Relaxed structures: Na4AgCl5

Films of Na4AgCl5 with (100) faces were cut to different thicknesses. Each has the bulk's composition, and bare surfaces. Indices refer to the conventional cell of the ordered crystal (Immm). On the cubic axes of the simpler crystal in which Na and Ag aren't told apart, (100) is of the type {110}. The in-plane lattice was held at the bulk's, and all atoms relaxed.

The (100) surface of Na4AgCl5 (Immm), 4.0 Å film, relaxed in PBE (GPAW):
20
Lattice="5.6597 0 0 0 19.9691 0 0 0 15.0104" pbc="T T F"
Cl 2.83 0 3.64
Ag 0 0 4.219
Cl 0 2.496 4.635
Cl 0 17.473 4.635
Na 2.83 2.367 4.773
Na 2.83 17.602 4.773
Na 0 3.804 7
Na 0 16.165 7
Cl 2.83 3.633 7.161
Cl 2.83 16.336 7.161
Cl 0 6.351 7.849
Cl 0 13.618 7.849
Na 2.83 6.181 8.01
Na 2.83 13.788 8.01
Na 0 7.617 10.238
Na 0 12.352 10.238
Cl 2.83 7.489 10.375
Cl 2.83 12.48 10.375
Ag 2.83 9.985 10.791
Cl 0 9.985 11.37

The (100) surface of Na4AgCl5 (Immm), 6.0 Å film, relaxed in PBE (GPAW):
30
Lattice="5.6597 0 0 0 19.9691 0 0 0 17.0208" pbc="T T F"
Cl 0 1.974 6.513
Cl 0 5.974 6.495
Cl 0 9.985 6.544
Cl 0 13.995 6.495
Cl 0 17.995 6.513
Na 2.83 5.981 6.57
Na 2.83 13.988 6.57
Na 2.83 1.979 6.673
Na 2.83 17.99 6.673
Ag 2.83 9.985 6.8
Ag 0 0 8.51
Cl 2.83 0 8.51
Na 0 3.977 8.51
Cl 2.83 4.015 8.51
Na 0 7.937 8.51
Cl 2.83 7.927 8.51
Na 0 12.032 8.51
Cl 2.83 12.042 8.51
Na 0 15.992 8.51
Cl 2.83 15.955 8.51
Ag 2.83 9.985 10.221
Na 2.83 1.979 10.348
Na 2.83 17.99 10.348
Cl 0 1.974 10.508
Cl 0 5.974 10.526
Na 2.83 5.981 10.45
Cl 0 9.985 10.477
Cl 0 13.995 10.526
Na 2.83 13.988 10.45
Cl 0 17.995 10.508

The (100) surface of Na4AgCl5 (Immm), 8.0 Å film, relaxed in PBE (GPAW):
40
Lattice="5.6597 0 0 0 19.9691 0 0 0 19.0312" pbc="T T F"
Cl 0 2.062 6.347
Cl 0 17.907 6.347
Cl 0 6.058 6.481
Cl 0 13.911 6.481
Cl 0 9.985 6.594
Na 2.83 2.037 6.657
Na 2.83 6.12 6.668
Na 2.83 13.849 6.668
Na 2.83 17.932 6.657
Ag 2.83 9.985 7.041
Ag 0 0 7.978
Na 0 4.048 8.308
Na 0 15.921 8.308
Cl 2.83 0 8.421
Cl 2.83 4.036 8.459
Na 0 7.989 8.452
Na 0 11.98 8.452
Cl 2.83 15.933 8.459
Cl 2.83 7.951 8.671
Cl 2.83 12.018 8.671
Cl 0 2.034 10.36
Cl 0 17.936 10.36
Na 2.83 1.996 10.579
Cl 0 5.948 10.572
Cl 0 9.985 10.61
Cl 0 14.021 10.572
Na 2.83 17.974 10.579
Na 2.83 5.937 10.724
Na 2.83 14.032 10.724
Ag 2.83 9.985 11.053
Ag 0 0 11.99
Cl 2.83 0 12.437
Na 0 3.865 12.363
Na 0 7.948 12.375
Na 0 12.021 12.375
Na 0 16.105 12.363
Cl 2.83 3.926 12.55
Cl 2.83 16.043 12.55
Cl 2.83 7.922 12.684
Cl 2.83 12.047 12.684
